Relaxed structures: CoC2N2S2

Sheets with different numbers of (001) layers were taken from layered CoC2N2S2, stacked as in the bulk. Each sheet stands free in vacuum, and its atoms and in-plane lattice relaxed.

CoC2N2S2 (C2/m), spin-polarized, relaxed in LDA (CP2K):
{"group": "C2/m", "cell": {"a": 10.106, "b": 3.473, "c": 5.872, "beta": 110.35}, "sites": [["C", "4i", 0.2246, 0, 0.786], ["Co", "2a", 0, 0, 0], ["N", "4i", 0.1223, 0, 0.838], ["S", "4i", 0.1235, 0.5, 0.257]]}

A sheet of CoC2N2S2 (C2/m), 1 layer, spin-polarized, relaxed in r2SCAN+rVV10 (VASP):
7
Lattice="5.4101 -0.0023 0 -1.1773 3.3717 0 0 0 15.9381" pbc="T T F"
S 4.098 1.431 6.464
C 2.579 0.901 6.76
N 1.507 0.526 7.045
Co 0 0 7.969
N 2.726 2.843 8.893
C 1.653 2.469 9.178
S 0.134 1.938 9.474

A sheet of CoC2N2S2 (C2/m), 1 layer, spin-polarized, relaxed in LDA (CP2K):
7
Lattice="5.3483 0.0347 0 -1.1408 3.2673 0 0 0 15.9381" pbc="T T F"
S 4.085 1.427 6.554
C 2.557 0.893 6.797
N 1.477 0.516 7.07
Co 0 0 7.969
N 2.731 2.786 8.869
C 1.651 2.409 9.141
S 0.122 1.875 9.384

A sheet of CoC2N2S2 (C2/m), 2 layers, spin-polarized, relaxed in r2SCAN+rVV10 (VASP):
14
Lattice="5.4077 -0.0052 0 -1.1786 3.3753 0 0 0 21.6014" pbc="T T F"
S 4.088 1.427 6.414
C 2.569 0.897 6.711
N 1.497 0.523 6.997
Co 4.22 3.367 7.922
N 2.713 2.841 8.843
C 1.641 2.466 9.127
S 0.12 1.935 9.419
S 2.466 0.861 12.182
C 0.945 0.33 12.474
N 4.102 3.326 12.759
Co 2.594 2.799 13.68
N 1.088 2.273 14.604
C 0.016 1.899 14.89
S 3.905 1.364 15.187

A sheet of CoC2N2S2 (C2/m), 2 layers, spin-polarized, relaxed in LDA (CP2K):
14
Lattice="5.3452 0.0303 0 -1.1429 3.273 0 0 0 21.6014" pbc="T T F"
S 4.25 1.484 6.633
C 2.722 0.951 6.878
N 1.644 0.574 7.156
Co 0.167 0.058 8.056
N 2.889 2.845 8.948
C 1.812 2.469 9.23
S 0.279 1.934 9.464
S 2.294 0.801 12.138
C 0.762 0.266 12.372
N 3.887 3.193 12.653
Co 2.407 2.676 13.546
N 0.93 2.161 14.445
C -0.148 1.784 14.723
S 3.669 1.281 14.968
